Relaxed structures: LiSnSb

Films of LiSnSb with (100) faces were cut to different thicknesses. Each has the bulk's composition, and bare surfaces. Indices refer to the conventional cell of the ordered crystal (Cmc21). The in-plane lattice was held at the bulk's, and all atoms relaxed.

LiSnSb (Cmc21), relaxed in PBEsol (VASP):
{"group": "Cmc2_1", "cell": {"a": 4.249, "b": 10.502, "c": 6.556}, "sites": [["Li", "4a", 0, 0.0392, 0.3073], ["Sb", "4a", 0, 0.3635, 0.0831], ["Sn", "4a", 0, 0.3398, 0.5287]]}

The (100) surface of LiSnSb (Cmc21), 4.3 Å film, relaxed in PBEsol (VASP):
12
Lattice="10.5022 0 0 0 6.5545 0 0 0 15.1334" pbc="T T F"
Sn 1.478 3.119 6.232
Sn 9.024 6.396 6.232
Li 5.722 1.329 6.737
Li 4.78 4.606 6.737
Sb 8.937 2.638 6.887
Sb 1.565 5.915 6.887
Sb 3.686 2.638 8.246
Sb 6.816 5.915 8.246
Li 0.471 1.329 8.397
Li 10.032 4.606 8.397
Sn 6.729 3.119 8.902
Sn 3.773 6.396 8.902

The (100) surface of LiSnSb (Cmc21), 6.4 Å film, relaxed in PBEsol (VASP):
18
Lattice="10.5022 0 0 0 6.5545 0 0 0 17.2668" pbc="T T F"
Sn 1.696 3.084 6.29
Sn 8.806 6.361 6.29
Sb 9.252 2.668 6.372
Sb 1.251 5.945 6.372
Li 5.774 1.417 7.163
Li 4.728 4.694 7.163
Li 0.07 1.201 8.633
Sb 3.552 2.648 8.633
Sn 7.533 3.07 8.633
Li 10.432 4.478 8.633
Sb 6.95 5.926 8.633
Sn 2.969 6.347 8.633
Li 5.774 1.417 10.104
Li 4.728 4.694 10.104
Sb 9.252 2.668 10.895
Sb 1.251 5.945 10.895
Sn 1.696 3.084 10.977
Sn 8.806 6.361 10.977

The (100) surface of LiSnSb (Cmc21), 8.5 Å film, relaxed in PBEsol (VASP):
24
Lattice="10.5022 0 0 0 6.5545 0 0 0 19.4002" pbc="T T F"
Sb 9.518 2.701 6.085
Sb 0.984 5.978 6.085
Sn 1.875 3.189 6.201
Sn 8.627 6.467 6.201
Li 5.475 1.198 7.561
Li 5.027 4.475 7.561
Sn 7.459 3.095 8.019
Sn 3.044 6.373 8.019
Li 0.295 1.323 8.374
Li 10.208 4.6 8.374
Sb 3.284 2.665 8.777
Sb 7.218 5.942 8.777
Sb 8.535 2.665 10.623
Sb 1.967 5.942 10.623
Li 5.546 1.323 11.026
Li 4.957 4.6 11.026
Sn 2.207 3.095 11.381
Sn 8.295 6.373 11.381
Li 0.224 1.198 11.839
Li 10.278 4.475 11.839
Sn 7.126 3.189 13.199
Sn 3.376 6.467 13.199
Sb 4.267 2.701 13.316
Sb 6.236 5.978 13.316
